Relaxed structures: Sn2Te2Se

In Sn2Te2Se, a fraction x of the Se atoms was replaced by S. Every composition used one cell of 10 atoms with 2 of these sites, and the atoms and the lattice relaxed.

Sn2Te2Se (C2/m), relaxed in r2SCAN+rVV10 (our DFT code):
{"group": "C2/m", "cell": {"a": 7.217, "b": 4.167, "c": 10.198, "beta": 103.65}, "sites": [["Se", "2a", 0, 0, 0], ["Sn", "4i", 0.1077, 0.5, 0.8229], ["Te", "4i", 0.218, 0, 0.6538]]}

Sn2Te2Se (C2/m), relaxed in rVV10 (our DFT code):
{"group": "C2/m", "cell": {"a": 7.424, "b": 4.273, "c": 10.126, "beta": 104.03}, "sites": [["Se", "2a", 0, 0, 0], ["Sn", "4i", 0.105, 0.5, 0.8153], ["Te", "4i", 0.2136, 0, 0.6398]]}

Sn2Te2Se (C2/m), relaxed in LDA (CP2K):
{"group": "C2/m", "cell": {"a": 7.163, "b": 4.127, "c": 9.864, "beta": 103.99}, "sites": [["Se", "2a", 0, 0, 0], ["Sn", "4i", 0.1061, 0.5, 0.8186], ["Te", "4i", 0.2145, 0, 0.6434]]}

Sn4Te4SeS (P2/m), relaxed in rVV10 (our DFT code):
{"group": "P2/m", "cell": {"a": 7.397, "b": 4.244, "c": 9.994, "beta": 103.11}, "sites": [["S", "1a", 0, 0, 0], ["Se", "1e", 0.5, 0.5, 0], ["Sn", "2m", 0.3936, 0, 0.1842], ["Sn", "2n", 0.1025, 0.5, 0.824], ["Te", "2m", 0.2158, 0, 0.6448], ["Te", "2n", 0.2808, 0.5, 0.3603]]}

Sn4Te4SeS (P2/m), relaxed in vdW-DF2 (VASP) (doubtful: this method may have relaxed the cell to another structure than the given one):
{"group": "P2/m", "cell": {"a": 7.746, "b": 4.357, "c": 10.259, "beta": 99.36}, "sites": [["S", "1a", 0, 0, 0], ["Se", "1e", 0.5, 0.5, 0], ["Sn", "2m", 0.4026, 0, 0.1885], ["Sn", "2n", 0.099, 0.5, 0.8254], ["Te", "2m", 0.2312, 0, 0.6488], ["Te", "2n", 0.2628, 0.5, 0.3546]]}

Sn4Te4SeS (P2/m), relaxed in LDA (CP2K):
{"group": "P2/m", "cell": {"a": 7.126, "b": 4.106, "c": 9.773, "beta": 103.84}, "sites": [["S", "1a", 0, 0, 0], ["Se", "1e", 0.5, 0.5, 0], ["Sn", "2m", 0.3903, 0, 0.1795], ["Sn", "2n", 0.1046, 0.5, 0.8262], ["Te", "2m", 0.2147, 0, 0.6486], ["Te", "2n", 0.2829, 0.5, 0.3559]]}

Sn2Te2S (C2/m), relaxed in r2SCAN+rVV10 (our DFT code):
{"group": "C2/m", "cell": {"a": 7.161, "b": 4.123, "c": 9.997, "beta": 103.26}, "sites": [["S", "2a", 0, 0, 0], ["Sn", "4i", 0.1104, 0.5, 0.8331], ["Te", "4i", 0.2221, 0, 0.6604]]}

Sn2Te2S (C2/m), relaxed in rVV10 (our DFT code):
{"group": "C2/m", "cell": {"a": 7.322, "b": 4.226, "c": 9.978, "beta": 104.31}, "sites": [["S", "2a", 0, 0, 0], ["Sn", "4i", 0.1084, 0.5, 0.8248], ["Te", "4i", 0.2144, 0, 0.6452]]}

Sn2Te2S (C2/m), relaxed in vdW-DF2 (VASP) (doubtful: this method may have relaxed the cell to another structure than the given one):
{"group": "C2/m", "cell": {"a": 7.72, "b": 4.315, "c": 10.183, "beta": 99.29}, "sites": [["S", "2a", 0, 0, 0], ["Sn", "4i", 0.0968, 0.5, 0.823], ["Te", "4i", 0.2347, 0, 0.6499]]}

Sn2Te2S (C2/m), relaxed in LDA (CP2K):
{"group": "C2/m", "cell": {"a": 7.084, "b": 4.085, "c": 9.696, "beta": 103.87}, "sites": [["S", "2a", 0, 0, 0], ["Sn", "4i", 0.1093, 0.5, 0.8286], ["Te", "4i", 0.2173, 0, 0.65]]}
